Relaxed structures: Ga5PSb4

In Ga5PSb4, every Ga atom was replaced by Al or In. Each began in the structure of Ga5PSb4, and the atoms and the lattice relaxed within its symmetry.

Ga5PSb4 (I-4), relaxed in r2SCAN (our DFT code):
{"group": "I-4", "cell": {"a": 9.465, "c": 5.992}, "sites": [["Ga", "2b", 0, 0, 0.5], ["Ga", "8g", 0.0925, 0.3135, 0.0235], ["P", "2c", 0, 0.5, 0.25], ["Sb", "8g", 0.1008, 0.7945, 0.7502]]}

Ga5PSb4 (I-4), relaxed in LDA (GPAW):
{"group": "I-4", "cell": {"a": 9.35, "c": 5.92}, "sites": [["Ga", "2b", 0, 0, 0.5], ["Ga", "8g", 0.093, 0.3124, 0.0222], ["P", "2c", 0, 0.5, 0.25], ["Sb", "8g", 0.1006, 0.7946, 0.7502]]}

Ga5PSb4 (I-4), relaxed in vdW-DF-cx (SIESTA):
{"group": "I-4", "cell": {"a": 9.533, "c": 6.037}, "sites": [["Ga", "2b", 0, 0, 0.5], ["Ga", "8g", 0.0928, 0.3131, 0.0235], ["P", "2c", 0, 0.5, 0.25], ["Sb", "8g", 0.1005, 0.7943, 0.7504]]}

Al5PSb4 (I-4), relaxed in vdW-DF-cx (SIESTA):
{"group": "I-4", "cell": {"a": 9.565, "c": 6.055}, "sites": [["Al", "2b", 0, 0, 0.5], ["Al", "8g", 0.0926, 0.3137, 0.0238], ["P", "2c", 0, 0.5, 0.25], ["Sb", "8g", 0.1008, 0.794, 0.7509]]}

In5PSb4 (I-4), relaxed in PBEsol (our DFT code):
{"group": "I-4", "cell": {"a": 10.088, "c": 6.393}, "sites": [["In", "2b", 0, 0, 0.5], ["In", "8g", 0.0934, 0.3121, 0.0219], ["P", "2c", 0, 0.5, 0.25], ["Sb", "8g", 0.1005, 0.7945, 0.7506]]}

In5PSb4 (I-4), relaxed in LDA (GPAW):
{"group": "I-4", "cell": {"a": 9.95, "c": 6.304}, "sites": [["In", "2b", 0, 0, 0.5], ["In", "8g", 0.0935, 0.3117, 0.0214], ["P", "2c", 0, 0.5, 0.25], ["Sb", "8g", 0.1005, 0.7946, 0.7505]]}

In5PSb4 (I-4), relaxed in vdW-DF-cx (SIESTA):
{"group": "I-4", "cell": {"a": 10.17, "c": 6.443}, "sites": [["In", "2b", 0, 0, 0.5], ["In", "8g", 0.0937, 0.3117, 0.0216], ["P", "2c", 0, 0.5, 0.25], ["Sb", "8g", 0.1003, 0.7945, 0.7506]]}

Al5PSb4 (I-4), held on the lattice of Ga5PSb4, relaxed in r2SCAN (our DFT code):
{"group": "I-4", "cell": {"a": 9.465, "c": 5.992}, "sites": [["Al", "2b", 0, 0, 0.5], ["Al", "8g", 0.0924, 0.3138, 0.0235], ["P", "2c", 0, 0.5, 0.25], ["Sb", "8g", 0.101, 0.7942, 0.7509]]}

Al5PSb4 (I-4), held on the lattice of Ga5PSb4, relaxed in PBEsol (our DFT code):
{"group": "I-4", "cell": {"a": 9.43, "c": 5.972}, "sites": [["Al", "2b", 0, 0, 0.5], ["Al", "8g", 0.0925, 0.3139, 0.0242], ["P", "2c", 0, 0.5, 0.25], ["Sb", "8g", 0.1008, 0.7938, 0.7511]]}

Al5PSb4 (I-4), held on the lattice of Ga5PSb4, relaxed in vdW-DF-cx (SIESTA):
{"group": "I-4", "cell": {"a": 9.533, "c": 6.038}, "sites": [["Al", "2b", 0, 0, 0.5], ["Al", "8g", 0.0926, 0.3136, 0.0239], ["P", "2c", 0, 0.5, 0.25], ["Sb", "8g", 0.1007, 0.7939, 0.751]]}
